Al2AsSb (R3m)

The starting structure is that of AlAs (F-43m), with half of the As replaced by Sb in one ordered arrangement.

We optimised the atoms and lattice with plane-wave PBE in VASP, keeping the symmetry. We then ran the hybrid HSE06@PBE (GPAW) and r2SCAN (VASP) on the result. For comparison we relaxed it with the machine-learned potential PET-OMat-S+D3(BJ).

Computing times, on virtual CPUs of a shared Intel Xeon (Granite Rapids) server
Method | k-points | One run
PBE (VASP) | 8×8×8 | not given
r2SCAN (VASP) | 8×8×8 | not given
HSE06@PBE (GPAW) | 5×5×5 | 6.4 min on 2 CPUs
PET-OMat-S+D3(BJ) | n/a | under 1 s on 1 CPU
One run is the wall time to compute the 4-atom cell from scratch, at fixed geometry with those k-points, plus any analysis of its bands, orbitals and charges, which differs between methods.

Band gap (eV): PBE gives 0.36, HSE06@PBE gives 0.96, r2SCAN gives 0.79
Formation energy (eV/atom): PBE gives −0.287, PET-OMat-S+D3(BJ) gives −0.197
Volume per atom (Å³): PBE gives 26.82, PET-OMat-S+D3(BJ) gives 25.88
Bulk modulus (GPa): PET-OMat-S+D3(BJ) gives 61
Harmonic-mean electron mass (m_e): PBE gives 0.085, r2SCAN gives 0.120
Harmonic-mean hole mass (m_e): PBE gives 0.18, r2SCAN gives 0.22
Shear modulus (GPa): PET-OMat-S+D3(BJ) gives 32
Highest TO phonon at Γ (cm⁻¹): PBE gives 346, PET-OMat-S+D3(BJ) gives 364

In PBE the gap is direct; the valence edge is mainly Sb p; the conduction edge is mainly Al s and As s.

At 0 K, PBE finds no imaginary vibration at the zone centre.

The crystal is trigonal (R3m). Its primitive cell in POSCAR format:
Al2AsSb
1.0
0 2.4425 -6.9225
2.1153 -1.2212 -6.9225
-2.1153 -1.2212 -6.9225
Al As Sb
2 1 1
Direct
0.9948 0.9948 0.9948
0.5055 0.5055 0.5055
0.6253 0.6253 0.6253
0.1243 0.1243 0.1243